Monoclinic Ti2NbTe4 from first principles

The starting structure is a calculated one from the Alexandria database (agm003462751).

Method
GPAW relaxed the cell in PBEsol, with GPAW's PBE PAW data sets, plane waves to 550 eV, Gaussian smearing of 0.1 eV. That geometry also served for the hybrid HSE06 (VASP) and r2SCAN (VASP). A copy was also relaxed with the machine-learned potential PET-OMat-S.

Computing times, on virtual CPUs of a shared Intel Xeon server
Method | k-points | One run
PBEsol (GPAW) | 10×6×10 | 6.5 min on 8 CPUs
r2SCAN (VASP) | 10×6×10 | not given
TM (VASP) | 10×6×10 | not given
HSE06 (VASP) | 6×3×6 | not given
PET-OMat-S | n/a | under 1 s on 1 CPU
PBEsol+DMFT (w2dynamics) | 10×6×10 | not given
One run is the wall time to compute the 7-atom cell from scratch, at fixed geometry with those k-points, plus any analysis of its bands, orbitals and charges, which differs between methods. DMFT's k-points and times are for primitive cells, which can have fewer atoms, and one run covers its bands and all the iterations of its loop.

A machine-learned potential finds that this structure, once disturbed, distorts and gains at least 14 meV per atom. The density of states is a broadened average over interpolated bands, and can be 20% or more from the value at the Fermi level itself. The spins were started parallel, and another order may lie lower. The k-mesh alone can make changes of about 3% in the density of states, so its trend here is hardly resolved. A review of the runs doubts the spin moment per atom from HSE06 (VASP), as the run may have ended in a false, metastable or unconverged electronic or spin state.

Properties
Formation energy (eV/atom): PBEsol gives −0.625, PET-OMat-S gives −0.587
Spin moment per atom (μB): PBEsol gives 0.09, HSE06 gives 0.20, r2SCAN gives 0.08
Volume per atom (Å³): PBEsol gives 22.98, PET-OMat-S gives 24.43
Bulk modulus (GPa): PET-OMat-S gives 54
Density of states at E_F (states/eV per atom): PBEsol gives 0.84, r2SCAN gives 0.62

It has no band gap in PBEsol, and the states at the Fermi level are mainly Ti d and Nb d. Dynamical mean-field theory (PBEsol+DMFT in w2dynamics; U = 3 eV and J = 0.48 eV on Nb d; U = 3.7 eV and J = 0.57 eV on Ti d; a static U of 2 eV on Te p) describes the paramagnet at 600 K. Such results depend on U and J, and some true Mott insulators stay metals. The paramagnet is a metal whose quasiparticles are damped, so its mass enhancement is rough. It has a mass enhancement of 1.6 and no large unscreened d moment.

Stability
At 0 K, PET-OMat-S finds it unstable, with imaginary vibration in a supercell of 14 atoms (down to 72i cm⁻¹).

Structure
data_Ti2NbTe4
_symmetry_space_group_name_H-M 'C2/m'
_symmetry_Int_Tables_number 12
_cell_length_a 14.274
_cell_length_b 3.659
_cell_length_c 6.968
_cell_angle_alpha 90
_cell_angle_beta 117.88
_cell_angle_gamma 90
loop_
_atom_site_label
_atom_site_fract_x
_atom_site_fract_y
_atom_site_fract_z
Ti1 0.2487 0 0.2991
Nb1 0 0 0
Te1 0.1047 0 0.4477
Te2 0.3618 0 0.0433